Relaxed structures: Mo3WS8

Biaxial strain was applied to Mo3WS8 in the (010) plane. Positive strain is tensile. Indices refer to the conventional cell of the ordered crystal (Pmm2). On the hexagonal axes of the simpler crystal in which Mo and W aren't told apart, (010) is of the type {0001}. The atoms and the rest of the lattice relaxed, so that the only stress is the imposed one.

Mo3WS8 (Pmm2), -1.6% biaxial strain in the (010) plane, relaxed in PBE+D3(BJ) (VASP):
{"group": "Pmm2", "cell": {"a": 3.099, "b": 12.151, "c": 5.369}, "sites": [["Mo", "1a", 0, 0, 0.3328], ["Mo", "1b", 0, 0.5, 0.6664], ["Mo", "1d", 0.5, 0.5, 0.1665], ["S", "2g", 0, 0.1307, 0.6666], ["S", "2g", 0, 0.3698, 0.3331], ["S", "2h", 0.5, 0.1307, 0.1671], ["S", "2h", 0.5, 0.3698, 0.8332], ["W", "1c", 0.5, 0, 0.8344]]}

Mo3WS8 (Pmm2), -0.8% biaxial strain in the (010) plane, relaxed in PBE+D3(BJ) (VASP):
{"group": "Pmm2", "cell": {"a": 3.125, "b": 12.119, "c": 5.412}, "sites": [["Mo", "1a", 0, 0, 0.3325], ["Mo", "1b", 0, 0.5, 0.6666], ["Mo", "1d", 0.5, 0.5, 0.1666], ["S", "2g", 0, 0.1303, 0.6665], ["S", "2g", 0, 0.3702, 0.3333], ["S", "2h", 0.5, 0.1303, 0.1669], ["S", "2h", 0.5, 0.3702, 0.8333], ["W", "1c", 0.5, 0, 0.8343]]}

Mo3WS8 (Pmm2), +0.8% biaxial strain in the (010) plane, relaxed in PBE+D3(BJ) (VASP):
{"group": "Pmm2", "cell": {"a": 3.175, "b": 12.053, "c": 5.5}, "sites": [["Mo", "1a", 0, 0, 0.3323], ["Mo", "1b", 0, 0.5, 0.6667], ["Mo", "1d", 0.5, 0.5, 0.1668], ["S", "2g", 0, 0.1295, 0.6666], ["S", "2g", 0, 0.3709, 0.3334], ["S", "2h", 0.5, 0.1296, 0.1665], ["S", "2h", 0.5, 0.3709, 0.8334], ["W", "1c", 0.5, 0, 0.8343]]}

Mo3WS8 (Pmm2), +1.6% biaxial strain in the (010) plane, relaxed in PBE+D3(BJ) (VASP):
{"group": "Pmm2", "cell": {"a": 3.2, "b": 12.021, "c": 5.543}, "sites": [["Mo", "1a", 0, 0, 0.3322], ["Mo", "1b", 0, 0.5, 0.6667], ["Mo", "1d", 0.5, 0.5, 0.1668], ["S", "2g", 0, 0.1292, 0.6668], ["S", "2g", 0, 0.3712, 0.3334], ["S", "2h", 0.5, 0.1292, 0.1663], ["S", "2h", 0.5, 0.3712, 0.8335], ["W", "1c", 0.5, 0, 0.8343]]}

Mo3WS8 (Pmm2), +1.6% biaxial strain in the (010) plane, other dimensions held, relaxed in PBE+D3(BJ) (VASP):
{"group": "Pmm2", "cell": {"a": 3.2, "b": 12.085, "c": 5.543}, "sites": [["Mo", "1a", 0, 0, 0.3322], ["Mo", "1b", 0, 0.5, 0.6667], ["Mo", "1d", 0.5, 0.5, 0.1668], ["S", "2g", 0, 0.1285, 0.6668], ["S", "2g", 0, 0.3718, 0.3334], ["S", "2h", 0.5, 0.1286, 0.1663], ["S", "2h", 0.5, 0.3719, 0.8335], ["W", "1c", 0.5, 0, 0.8343]]}
